Relaxed structures: FeNiB

In FeNiB, every Ni atom was replaced by Co, Pd or Pt. Each began in the structure of FeNiB, and the atoms and the lattice relaxed within its symmetry.

FePtB (Ima2), held on the lattice of FeNiB, spin-polarized, relaxed in PBEsol (VASP):
{"group": "Ima2", "cell": {"a": 4.186, "b": 4.987, "c": 4.958}, "sites": [["B", "4a", 0, 0, 0.2381], ["Fe", "4b", 0.25, 0.1708, 0.9241], ["Pt", "4b", 0.25, 0.6601, 0.0878]]}
